Relaxed structures: Hf3ZrSe3Te5

Hydrostatic pressure was applied to Hf3ZrSe3Te5. The atoms and the lattice relaxed at each pressure.

Hf3ZrSe3Te5 (P3m1), relaxed in rev-vdW-DF2 (VASP):
{"group": "P3m1", "cell": {"a": 3.85, "c": 26.211}, "sites": [["Hf", "1a", 0, 0, 0.2411], ["Hf", "1a", 0, 0, 0.5032], ["Hf", "1a", 0, 0, 0.7478], ["Se", "1c", "2/3", "1/3", 0.1845], ["Se", "1c", "2/3", "1/3", 0.6911], ["Se", "1c", "2/3", "1/3", 0.9361], ["Te", "1b", "1/3", "2/3", 0.0658], ["Te", "1b", "1/3", "2/3", 0.3119], ["Te", "1b", "1/3", "2/3", 0.5727], ["Te", "1b", "1/3", "2/3", 0.8185], ["Te", "1c", "2/3", "1/3", 0.4339], ["Zr", "1a", 0, 0, 0.9936]]}

Hf3ZrSe3Te5 (P3m1), relaxed in optPBE-vdW (VASP):
{"group": "P3m1", "cell": {"a": 3.921, "c": 26.976}, "sites": [["Hf", "1a", 0, 0, 0.241], ["Hf", "1a", 0, 0, 0.5035], ["Hf", "1a", 0, 0, 0.7479], ["Se", "1c", "2/3", "1/3", 0.1865], ["Se", "1c", "2/3", "1/3", 0.6933], ["Se", "1c", "2/3", "1/3", 0.9383], ["Te", "1b", "1/3", "2/3", 0.0633], ["Te", "1b", "1/3", "2/3", 0.3094], ["Te", "1b", "1/3", "2/3", 0.5704], ["Te", "1b", "1/3", "2/3", 0.8162], ["Te", "1c", "2/3", "1/3", 0.4366], ["Zr", "1a", 0, 0, 0.9935]]}

Hf3ZrSe3Te5 (P3m1), relaxed in HSE06+D3(BJ) (VASP):
{"group": "P3m1", "cell": {"a": 3.807, "c": 25.112}, "sites": [["Hf", "1a", 0, 0, 0.2417], ["Hf", "1a", 0, 0, 0.5025], ["Hf", "1a", 0, 0, 0.7478], ["Se", "1c", "2/3", "1/3", 0.183], ["Se", "1c", "2/3", "1/3", 0.6891], ["Se", "1c", "2/3", "1/3", 0.9345], ["Te", "1b", "1/3", "2/3", 0.0678], ["Te", "1b", "1/3", "2/3", 0.3141], ["Te", "1b", "1/3", "2/3", 0.5738], ["Te", "1b", "1/3", "2/3", 0.8202], ["Te", "1c", "2/3", "1/3", 0.4314], ["Zr", "1a", 0, 0, 0.994]]}

Hf3ZrSe3Te5 (P3m1), at 1 GPa, relaxed in r2SCAN+D3(BJ) (VASP):
{"group": "P3m1", "cell": {"a": 3.865, "c": 25.746}, "sites": [["Hf", "1a", 0, 0, 0.241], ["Hf", "1a", 0, 0, 0.5033], ["Hf", "1a", 0, 0, 0.7478], ["Se", "1c", "2/3", "1/3", 0.1846], ["Se", "1c", "2/3", "1/3", 0.6914], ["Se", "1c", "2/3", "1/3", 0.9362], ["Te", "1b", "1/3", "2/3", 0.0657], ["Te", "1b", "1/3", "2/3", 0.3114], ["Te", "1b", "1/3", "2/3", 0.5724], ["Te", "1b", "1/3", "2/3", 0.8182], ["Te", "1c", "2/3", "1/3", 0.4342], ["Zr", "1a", 0, 0, 0.9936]]}

Hf3ZrSe3Te5 (P3m1), at 1 GPa, relaxed in rev-vdW-DF2 (VASP):
{"group": "P3m1", "cell": {"a": 3.821, "c": 25.77}, "sites": [["Hf", "1a", 0, 0, 0.241], ["Hf", "1a", 0, 0, 0.5031], ["Hf", "1a", 0, 0, 0.7479], ["Se", "1c", "2/3", "1/3", 0.183], ["Se", "1c", "2/3", "1/3", 0.6898], ["Se", "1c", "2/3", "1/3", 0.9347], ["Te", "1b", "1/3", "2/3", 0.0672], ["Te", "1b", "1/3", "2/3", 0.3132], ["Te", "1b", "1/3", "2/3", 0.5741], ["Te", "1b", "1/3", "2/3", 0.82], ["Te", "1c", "2/3", "1/3", 0.4324], ["Zr", "1a", 0, 0, 0.9937]]}

Hf3ZrSe3Te5 (P3m1), at 1 GPa, relaxed in optPBE-vdW (VASP):
{"group": "P3m1", "cell": {"a": 3.889, "c": 26.331}, "sites": [["Hf", "1a", 0, 0, 0.241], ["Hf", "1a", 0, 0, 0.5033], ["Hf", "1a", 0, 0, 0.7479], ["Se", "1c", "2/3", "1/3", 0.1847], ["Se", "1c", "2/3", "1/3", 0.6916], ["Se", "1c", "2/3", "1/3", 0.9366], ["Te", "1b", "1/3", "2/3", 0.0653], ["Te", "1b", "1/3", "2/3", 0.3112], ["Te", "1b", "1/3", "2/3", 0.5722], ["Te", "1b", "1/3", "2/3", 0.8181], ["Te", "1c", "2/3", "1/3", 0.4345], ["Zr", "1a", 0, 0, 0.9936]]}

Hf3ZrSe3Te5 (P3m1), at 1 GPa, relaxed in HSE06+D3(BJ) (VASP):
{"group": "P3m1", "cell": {"a": 3.78, "c": 24.848}, "sites": [["Hf", "1a", 0, 0, 0.2417], ["Hf", "1a", 0, 0, 0.5026], ["Hf", "1a", 0, 0, 0.7478], ["Se", "1c", "2/3", "1/3", 0.1821], ["Se", "1c", "2/3", "1/3", 0.6882], ["Se", "1c", "2/3", "1/3", 0.9334], ["Te", "1b", "1/3", "2/3", 0.0689], ["Te", "1b", "1/3", "2/3", 0.315], ["Te", "1b", "1/3", "2/3", 0.5748], ["Te", "1b", "1/3", "2/3", 0.8211], ["Te", "1c", "2/3", "1/3", 0.4305], ["Zr", "1a", 0, 0, 0.994]]}

Hf3ZrSe3Te5 (P3m1), at 2 GPa, relaxed in r2SCAN+D3(BJ) (VASP):
{"group": "P3m1", "cell": {"a": 3.84, "c": 25.403}, "sites": [["Hf", "1a", 0, 0, 0.241], ["Hf", "1a", 0, 0, 0.5032], ["Hf", "1a", 0, 0, 0.7478], ["Se", "1c", "2/3", "1/3", 0.1836], ["Se", "1c", "2/3", "1/3", 0.6904], ["Se", "1c", "2/3", "1/3", 0.9352], ["Te", "1b", "1/3", "2/3", 0.0669], ["Te", "1b", "1/3", "2/3", 0.3125], ["Te", "1b", "1/3", "2/3", 0.5735], ["Te", "1b", "1/3", "2/3", 0.8193], ["Te", "1c", "2/3", "1/3", 0.4331], ["Zr", "1a", 0, 0, 0.9937]]}

Hf3ZrSe3Te5 (P3m1), at 2 GPa, relaxed in rev-vdW-DF2 (VASP):
{"group": "P3m1", "cell": {"a": 3.796, "c": 25.436}, "sites": [["Hf", "1a", 0, 0, 0.241], ["Hf", "1a", 0, 0, 0.5031], ["Hf", "1a", 0, 0, 0.7479], ["Se", "1c", "2/3", "1/3", 0.1819], ["Se", "1c", "2/3", "1/3", 0.6887], ["Se", "1c", "2/3", "1/3", 0.9337], ["Te", "1b", "1/3", "2/3", 0.0683], ["Te", "1b", "1/3", "2/3", 0.3142], ["Te", "1b", "1/3", "2/3", 0.5752], ["Te", "1b", "1/3", "2/3", 0.821], ["Te", "1c", "2/3", "1/3", 0.4312], ["Zr", "1a", 0, 0, 0.9939]]}

Hf3ZrSe3Te5 (P3m1), at 2 GPa, relaxed in optPBE-vdW (VASP):
{"group": "P3m1", "cell": {"a": 3.86, "c": 25.924}, "sites": [["Hf", "1a", 0, 0, 0.2409], ["Hf", "1a", 0, 0, 0.5033], ["Hf", "1a", 0, 0, 0.7479], ["Se", "1c", "2/3", "1/3", 0.1834], ["Se", "1c", "2/3", "1/3", 0.6903], ["Se", "1c", "2/3", "1/3", 0.9353], ["Te", "1b", "1/3", "2/3", 0.0666], ["Te", "1b", "1/3", "2/3", 0.3124], ["Te", "1b", "1/3", "2/3", 0.5735], ["Te", "1b", "1/3", "2/3", 0.8194], ["Te", "1c", "2/3", "1/3", 0.4331], ["Zr", "1a", 0, 0, 0.9937]]}

Hf3ZrSe3Te5 (P3m1), at 2 GPa, relaxed in HSE06+D3(BJ) (VASP):
{"group": "P3m1", "cell": {"a": 3.758, "c": 24.593}, "sites": [["Hf", "1a", 0, 0, 0.2417], ["Hf", "1a", 0, 0, 0.5026], ["Hf", "1a", 0, 0, 0.7478], ["Se", "1c", "2/3", "1/3", 0.1812], ["Se", "1c", "2/3", "1/3", 0.6873], ["Se", "1c", "2/3", "1/3", 0.9326], ["Te", "1b", "1/3", "2/3", 0.0698], ["Te", "1b", "1/3", "2/3", 0.3158], ["Te", "1b", "1/3", "2/3", 0.5756], ["Te", "1b", "1/3", "2/3", 0.8219], ["Te", "1c", "2/3", "1/3", 0.4297], ["Zr", "1a", 0, 0, 0.9941]]}

Hf3ZrSe3Te5 (P3m1), at 3 GPa, relaxed in r2SCAN+D3(BJ) (VASP):
{"group": "P3m1", "cell": {"a": 3.816, "c": 25.14}, "sites": [["Hf", "1a", 0, 0, 0.241], ["Hf", "1a", 0, 0, 0.5031], ["Hf", "1a", 0, 0, 0.7478], ["Se", "1c", "2/3", "1/3", 0.1827], ["Se", "1c", "2/3", "1/3", 0.6895], ["Se", "1c", "2/3", "1/3", 0.9343], ["Te", "1b", "1/3", "2/3", 0.0678], ["Te", "1b", "1/3", "2/3", 0.3134], ["Te", "1b", "1/3", "2/3", 0.5743], ["Te", "1b", "1/3", "2/3", 0.8202], ["Te", "1c", "2/3", "1/3", 0.4321], ["Zr", "1a", 0, 0, 0.9938]]}

Hf3ZrSe3Te5 (P3m1), at 3 GPa, relaxed in rev-vdW-DF2 (VASP):
{"group": "P3m1", "cell": {"a": 3.772, "c": 25.161}, "sites": [["Hf", "1a", 0, 0, 0.2411], ["Hf", "1a", 0, 0, 0.5031], ["Hf", "1a", 0, 0, 0.7479], ["Se", "1c", "2/3", "1/3", 0.1809], ["Se", "1c", "2/3", "1/3", 0.6877], ["Se", "1c", "2/3", "1/3", 0.9327], ["Te", "1b", "1/3", "2/3", 0.0693], ["Te", "1b", "1/3", "2/3", 0.3151], ["Te", "1b", "1/3", "2/3", 0.576], ["Te", "1b", "1/3", "2/3", 0.8219], ["Te", "1c", "2/3", "1/3", 0.4302], ["Zr", "1a", 0, 0, 0.994]]}

Hf3ZrSe3Te5 (P3m1), at 3 GPa, relaxed in optPBE-vdW (VASP):
{"group": "P3m1", "cell": {"a": 3.834, "c": 25.623}, "sites": [["Hf", "1a", 0, 0, 0.2409], ["Hf", "1a", 0, 0, 0.5032], ["Hf", "1a", 0, 0, 0.7479], ["Se", "1c", "2/3", "1/3", 0.1824], ["Se", "1c", "2/3", "1/3", 0.6894], ["Se", "1c", "2/3", "1/3", 0.9344], ["Te", "1b", "1/3", "2/3", 0.0676], ["Te", "1b", "1/3", "2/3", 0.3134], ["Te", "1b", "1/3", "2/3", 0.5746], ["Te", "1b", "1/3", "2/3", 0.8204], ["Te", "1c", "2/3", "1/3", 0.432], ["Zr", "1a", 0, 0, 0.9938]]}

Hf3ZrSe3Te5 (P3m1), at 3 GPa, relaxed in HSE06+D3(BJ) (VASP):
{"group": "P3m1", "cell": {"a": 3.737, "c": 24.42}, "sites": [["Hf", "1a", 0, 0, 0.2417], ["Hf", "1a", 0, 0, 0.5027], ["Hf", "1a", 0, 0, 0.7478], ["Se", "1c", "2/3", "1/3", 0.1805], ["Se", "1c", "2/3", "1/3", 0.6866], ["Se", "1c", "2/3", "1/3", 0.9319], ["Te", "1b", "1/3", "2/3", 0.0704], ["Te", "1b", "1/3", "2/3", 0.3164], ["Te", "1b", "1/3", "2/3", 0.5762], ["Te", "1b", "1/3", "2/3", 0.8226], ["Te", "1c", "2/3", "1/3", 0.4291], ["Zr", "1a", 0, 0, 0.9942]]}

Hf3ZrSe3Te5 (P3m1), at 4 GPa, relaxed in r2SCAN+D3(BJ) (VASP):
{"group": "P3m1", "cell": {"a": 3.794, "c": 24.919}, "sites": [["Hf", "1a", 0, 0, 0.2411], ["Hf", "1a", 0, 0, 0.5031], ["Hf", "1a", 0, 0, 0.7478], ["Se", "1c", "2/3", "1/3", 0.182], ["Se", "1c", "2/3", "1/3", 0.6887], ["Se", "1c", "2/3", "1/3", 0.9336], ["Te", "1b", "1/3", "2/3", 0.0686], ["Te", "1b", "1/3", "2/3", 0.3142], ["Te", "1b", "1/3", "2/3", 0.575], ["Te", "1b", "1/3", "2/3", 0.8209], ["Te", "1c", "2/3", "1/3", 0.4312], ["Zr", "1a", 0, 0, 0.9939]]}

Hf3ZrSe3Te5 (P3m1), at 4 GPa, relaxed in rev-vdW-DF2 (VASP):
{"group": "P3m1", "cell": {"a": 3.75, "c": 24.944}, "sites": [["Hf", "1a", 0, 0, 0.2412], ["Hf", "1a", 0, 0, 0.503], ["Hf", "1a", 0, 0, 0.748], ["Se", "1c", "2/3", "1/3", 0.1802], ["Se", "1c", "2/3", "1/3", 0.6869], ["Se", "1c", "2/3", "1/3", 0.9319], ["Te", "1b", "1/3", "2/3", 0.0701], ["Te", "1b", "1/3", "2/3", 0.316], ["Te", "1b", "1/3", "2/3", 0.5767], ["Te", "1b", "1/3", "2/3", 0.8226], ["Te", "1c", "2/3", "1/3", 0.4294], ["Zr", "1a", 0, 0, 0.9941]]}

Hf3ZrSe3Te5 (P3m1), at 4 GPa, relaxed in optPBE-vdW (VASP):
{"group": "P3m1", "cell": {"a": 3.81, "c": 25.373}, "sites": [["Hf", "1a", 0, 0, 0.2409], ["Hf", "1a", 0, 0, 0.5032], ["Hf", "1a", 0, 0, 0.748], ["Se", "1c", "2/3", "1/3", 0.1815], ["Se", "1c", "2/3", "1/3", 0.6885], ["Se", "1c", "2/3", "1/3", 0.9335], ["Te", "1b", "1/3", "2/3", 0.0685], ["Te", "1b", "1/3", "2/3", 0.3143], ["Te", "1b", "1/3", "2/3", 0.5754], ["Te", "1b", "1/3", "2/3", 0.8213], ["Te", "1c", "2/3", "1/3", 0.4311], ["Zr", "1a", 0, 0, 0.9939]]}

Hf3ZrSe3Te5 (P3m1), at 4 GPa, relaxed in HSE06+D3(BJ) (VASP):
{"group": "P3m1", "cell": {"a": 3.714, "c": 24.288}, "sites": [["Hf", "1a", 0, 0, 0.2417], ["Hf", "1a", 0, 0, 0.5026], ["Hf", "1a", 0, 0, 0.7478], ["Se", "1c", "2/3", "1/3", 0.1798], ["Se", "1c", "2/3", "1/3", 0.686], ["Se", "1c", "2/3", "1/3", 0.9314], ["Te", "1b", "1/3", "2/3", 0.071], ["Te", "1b", "1/3", "2/3", 0.3169], ["Te", "1b", "1/3", "2/3", 0.5768], ["Te", "1b", "1/3", "2/3", 0.8232], ["Te", "1c", "2/3", "1/3", 0.4284], ["Zr", "1a", 0, 0, 0.9943]]}
